Relaxed structures: PtAlIn

In PtAlIn, every Al atom was replaced by Ga, Cd or Pb. Each began in the structure of PtAlIn, and the atoms and the lattice relaxed within its symmetry.

PtInGa (P4/nmm), relaxed in PBEsol:
{"group": "P4/nmm", "origin": 2, "cell": {"a": 4.343, "c": 6.161}, "sites": [["Ga", "2b", 0.25, 0.75, 0.5], ["In", "2a", 0.25, 0.75, 0], ["Pt", "2c", 0.25, 0.25, 0.2807]]}

PtInGa (P4/nmm), relaxed in HSE06:
{"group": "P4/nmm", "origin": 2, "cell": {"a": 4.384, "c": 6.133}, "sites": [["Ga", "2b", 0.25, 0.75, 0.5], ["In", "2a", 0.25, 0.75, 0], ["Pt", "2c", 0.25, 0.25, 0.2806]]}

PtCdIn (P4/nmm), relaxed in PBEsol:
{"group": "P4/nmm", "origin": 2, "cell": {"a": 4.483, "c": 6.377}, "sites": [["Cd", "2b", 0.25, 0.75, 0.5], ["In", "2a", 0.25, 0.75, 0], ["Pt", "2c", 0.25, 0.25, 0.24]]}

PtCdIn (P4/nmm), relaxed in HSE06:
{"group": "P4/nmm", "origin": 2, "cell": {"a": 4.555, "c": 6.35}, "sites": [["Cd", "2b", 0.25, 0.75, 0.5], ["In", "2a", 0.25, 0.75, 0], ["Pt", "2c", 0.25, 0.25, 0.2362]]}

PtInPb (P4/nmm), relaxed in PBEsol:
{"group": "P4/nmm", "origin": 2, "cell": {"a": 4.634, "c": 6.531}, "sites": [["In", "2a", 0.25, 0.75, 0], ["Pb", "2b", 0.25, 0.75, 0.5], ["Pt", "2c", 0.25, 0.25, 0.2312]]}

PtInPb (P4/nmm), relaxed in HSE06:
{"group": "P4/nmm", "origin": 2, "cell": {"a": 4.664, "c": 6.527}, "sites": [["In", "2a", 0.25, 0.75, 0], ["Pb", "2b", 0.25, 0.75, 0.5], ["Pt", "2c", 0.25, 0.25, 0.2322]]}

PtInPb (P4/nmm), held on the lattice of PtAlIn, relaxed in r2SCAN:
{"group": "P4/nmm", "origin": 2, "cell": {"a": 4.316, "c": 6.259}, "sites": [["In", "2a", 0.25, 0.75, 0], ["Pb", "2b", 0.25, 0.75, 0.5], ["Pt", "2c", 0.25, 0.25, 0.2361]]}

PtInPb (P4/nmm), held on the lattice of PtAlIn, relaxed in PBEsol:
{"group": "P4/nmm", "origin": 2, "cell": {"a": 4.304, "c": 6.233}, "sites": [["In", "2a", 0.25, 0.75, 0], ["Pb", "2b", 0.25, 0.75, 0.5], ["Pt", "2c", 0.25, 0.25, 0.2365]]}

PtInPb (P4/nmm), held on the lattice of PtAlIn, relaxed in HSE06:
{"group": "P4/nmm", "origin": 2, "cell": {"a": 4.326, "c": 6.233}, "sites": [["In", "2a", 0.25, 0.75, 0], ["Pb", "2b", 0.25, 0.75, 0.5], ["Pt", "2c", 0.25, 0.25, 0.2379]]}
